Relaxed structures: Ag2SnSe3

In Ag2SnSe3, every Sn atom was replaced by Ti, Zr, Hf or Pb. Each began in the structure of Ag2SnSe3, and the atoms and the lattice relaxed within its symmetry.

Ag2SnSe3 (Cmc21), relaxed in PBEsol (VASP):
{"group": "Cmc2_1", "cell": {"a": 12.652, "b": 7.336, "c": 6.973}, "sites": [["Ag", "8b", 0.1639, 0.1621, 0.4987], ["Se", "4a", 0, 0.3328, 0.6443], ["Se", "8b", 0.1684, 0.1702, 0.1277], ["Sn", "4a", 0, 0.3275, 0.0258]]}

Ag2TiSe3 (Cmc21), held on the lattice of Ag2SnSe3, relaxed in PBEsol (VASP):
{"group": "Cmc2_1", "cell": {"a": 12.655, "b": 7.337, "c": 6.973}, "sites": [["Ag", "8b", 0.1664, 0.1652, 0.4982], ["Se", "4a", 0, 0.345, 0.6643], ["Se", "8b", 0.1542, 0.1803, 0.1197], ["Ti", "4a", 0, 0.3423, 0.0228]]}
